Relaxed structures: Zr6MnIn2

One point defect at a time was put into Zr6MnIn2: In-on-Zr antisite (14-fold site); Mn-on-In antisite; Zr interstitial. The perfect cell has 27 atoms. Its lattice was held, and the atoms relaxed.

A neutral In-on-Zr antisite (14-fold site) in Zr6MnIn2 (P-62m), 27-atom cell, relaxed in r2SCAN:
{"group": "Amm2", "cell": {"a": 10.167, "b": 14.094, "c": 8.137}, "sites": [["In", "2a", 0, 0, 0.258], ["In", "4d", 0, 0.1685, 0.5016], ["In", "8f", 0.331, 0.1675, 0.4999], ["Mn", "2b", 0.5, 0, 0.9992], ["Mn", "4c", 0.1676, 0, 0.9941], ["Zr", "2b", 0.5, 0, 0.6125], ["Zr", "4c", 0.1672, 0, 0.6234], ["Zr", "4c", 0.3379, 0, 0.2447], ["Zr", "4d", 0, 0.12, 0.8767], ["Zr", "4e", 0.5, 0.1893, 0.1895], ["Zr", "8f", 0.1676, 0.1897, 0.1894], ["Zr", "8f", 0.3348, 0.1201, 0.8783]]}

A neutral In-on-Zr antisite (14-fold site) in Zr6MnIn2 (P-62m), 27-atom cell, relaxed in PBEsol:
{"group": "Amm2", "cell": {"a": 10.016, "b": 13.949, "c": 8.053}, "sites": [["In", "2a", 0, 0, 0.7393], ["In", "4d", 0, 0.1684, 0.4986], ["In", "8f", 0.3312, 0.1675, 0.5005], ["Mn", "2b", 0.5, 0, 0.0012], ["Mn", "4c", 0.1676, 0, 0.0046], ["Zr", "2b", 0.5, 0, 0.386], ["Zr", "4c", 0.1677, 0, 0.3754], ["Zr", "4c", 0.337, 0, 0.7541], ["Zr", "4d", 0, 0.1203, 0.1231], ["Zr", "4e", 0.5, 0.1888, 0.8113], ["Zr", "8f", 0.1679, 0.189, 0.8114], ["Zr", "8f", 0.3354, 0.1209, 0.123]]}

A neutral In-on-Zr antisite (14-fold site) in Zr6MnIn2 (P-62m), 27-atom cell, relaxed in r2SCAN+rVV10:
{"group": "Amm2", "cell": {"a": 10.13, "b": 14.043, "c": 8.108}, "sites": [["In", "2b", 0.5, 0, 0.7411], ["In", "4e", 0.5, 0.1684, 0.4986], ["In", "8f", 0.169, 0.1676, 0.5001], ["Mn", "2a", 0, 0, 0.0009], ["Mn", "4c", 0.3325, 0, 0.0053], ["Zr", "2a", 0, 0, 0.3882], ["Zr", "4c", 0.1623, 0, 0.7547], ["Zr", "4c", 0.3329, 0, 0.3773], ["Zr", "4d", 0, 0.1897, 0.8103], ["Zr", "4e", 0.5, 0.1203, 0.1235], ["Zr", "8f", 0.1652, 0.1204, 0.1221], ["Zr", "8f", 0.3326, 0.19, 0.8104]]}

A neutral Mn-on-In antisite in Zr6MnIn2 (P-62m), 27-atom cell, relaxed in r2SCAN:
{"group": "P-6", "cell": {"a": 8.137, "c": 10.167}, "sites": [["In", "1c", "1/3", "2/3", 0], ["In", "2h", "1/3", "2/3", 0.3051], ["In", "2i", "2/3", "1/3", 0.3535], ["Mn", "1b", 0, 0, 0.5], ["Mn", "1e", "2/3", "1/3", 0], ["Mn", "2g", 0, 0, 0.1671], ["Zr", "3j", 0.0116, 0.247, 0], ["Zr", "3k", 0.0206, 0.6248, 0.5], ["Zr", "6l", 0.0046, 0.2435, 0.3334], ["Zr", "6l", 0.4201, 0.3755, 0.1549]]}

A neutral Mn-on-In antisite in Zr6MnIn2 (P-62m), 27-atom cell, relaxed in PBEsol:
{"group": "P-6", "cell": {"a": 8.053, "c": 10.016}, "sites": [["In", "1c", "1/3", "2/3", 0], ["In", "2h", "1/3", "2/3", 0.3058], ["In", "2i", "2/3", "1/3", 0.3539], ["Mn", "1b", 0, 0, 0.5], ["Mn", "1e", "2/3", "1/3", 0], ["Mn", "2g", 0, 0, 0.1662], ["Zr", "3j", 0.0124, 0.249, 0], ["Zr", "3k", 0.0209, 0.627, 0.5], ["Zr", "6l", 0.0048, 0.2445, 0.3324], ["Zr", "6l", 0.4189, 0.3747, 0.1551]]}

A neutral Mn-on-In antisite in Zr6MnIn2 (P-62m), 27-atom cell, relaxed in r2SCAN+rVV10:
{"group": "P-6", "cell": {"a": 8.108, "c": 10.13}, "sites": [["In", "1c", "1/3", "2/3", 0], ["In", "2h", "1/3", "2/3", 0.3047], ["In", "2i", "2/3", "1/3", 0.3535], ["Mn", "1b", 0, 0, 0.5], ["Mn", "1e", "2/3", "1/3", 0], ["Mn", "2g", 0, 0, 0.1671], ["Zr", "3j", 0.0115, 0.2477, 0], ["Zr", "3k", 0.0211, 0.6245, 0.5], ["Zr", "6l", 0.0044, 0.2441, 0.3334], ["Zr", "6l", 0.4198, 0.3759, 0.1552]]}

A neutral Zr interstitial in Zr6MnIn2 (P-62m), 27-atom cell, relaxed in r2SCAN:
28
Lattice="8.1374 0 0 -4.0687 7.0472 0 0 0 10.1675" pbc="T T T"
Zr 1.073 7.009 0.031
Zr -2.264 7.009 1.193
Zr -0.905 1.751 1.66
In 4.057 2.233 1.72
In -0.011 4.739 1.72
Zr 3.163 5.221 1.661
Zr 1.562 2.747 3.389
Zr 5.631 4.223 3.389
Mn -3.93 7.008 3.389
Zr -1.054 7.009 3.389
Zr 1.573 7.011 3.389
Zr -0.905 1.751 5.118
In 4.057 2.233 5.059
In -0.011 4.739 5.058
Zr 3.163 5.221 5.117
Zr -2.264 7.009 5.586
Zr 1.073 7.009 6.747
Zr 1.537 2.828 6.795
Zr 5.606 4.144 6.795
Mn 3.859 7.009 6.876
Zr -1.02 1.777 8.473
In 3.988 2.199 8.473
In -0.081 4.773 8.473
Zr 3.048 5.194 8.473
Zr -2.219 7.009 8.473
Mn 3.859 7.009 10.069
Zr 1.537 2.828 10.151
Zr 5.606 4.144 10.151

A neutral Zr interstitial in Zr6MnIn2 (P-62m), 27-atom cell, relaxed in PBEsol:
28
Lattice="8.0533 0 0 -4.0267 6.9744 0 0 0 10.0155" pbc="T T T"
Zr 1.066 6.937 0.027
Zr -2.242 6.937 1.168
Zr -0.898 1.739 1.639
Zr 3.129 5.16 1.639
In 4.017 2.209 1.689
In -0.01 4.69 1.689
Zr 1.548 2.713 3.339
Zr 5.574 4.187 3.339
Mn -3.835 6.938 3.339
Zr -1.017 6.937 3.339
Zr 1.569 6.936 3.339
Zr -0.898 1.739 5.038
In 4.017 2.209 4.988
In -0.01 4.69 4.988
Zr 3.129 5.16 5.038
Zr -2.242 6.937 5.509
Zr 1.506 2.785 6.7
Zr 5.533 4.114 6.7
Zr 1.066 6.937 6.65
Mn 3.812 6.937 6.796
Zr 7.022 1.774 8.346
In 3.941 2.175 8.346
In -0.085 4.724 8.346
Zr 2.995 5.126 8.346
Zr -2.17 6.937 8.346
Mn 3.812 6.937 9.897
Zr 1.506 2.785 9.993
Zr 5.533 4.114 9.993

A neutral Zr interstitial in Zr6MnIn2 (P-62m), 27-atom cell, relaxed in r2SCAN+rVV10:
28
Lattice="8.1075 0 0 -4.0538 7.0213 0 0 0 10.1303" pbc="T T T"
Zr 1.061 6.984 0.03
Zr -2.251 6.984 1.186
Zr -0.905 1.748 1.656
In 4.042 2.223 1.713
In -0.011 4.722 1.713
Zr 3.149 5.198 1.657
Zr 1.558 2.742 3.377
Zr 5.612 4.203 3.377
Mn -3.908 6.982 3.377
Zr -1.05 6.983 3.377
Zr 1.566 6.985 3.377
In 4.042 2.223 5.04
In -0.011 4.722 5.04
Zr -0.905 1.748 5.098
Zr 3.149 5.198 5.097
Zr -2.251 6.984 5.568
Zr 1.061 6.984 6.724
Zr 1.533 2.818 6.769
Zr 5.587 4.128 6.768
Mn 3.844 6.983 6.852
Zr -1.02 1.773 8.442
In 3.974 2.193 8.442
In -0.08 4.753 8.442
Zr 3.033 5.173 8.442
Zr -2.202 6.984 8.442
Mn 3.844 6.983 10.032
Zr 1.533 2.818 10.115
Zr 5.587 4.128 10.115
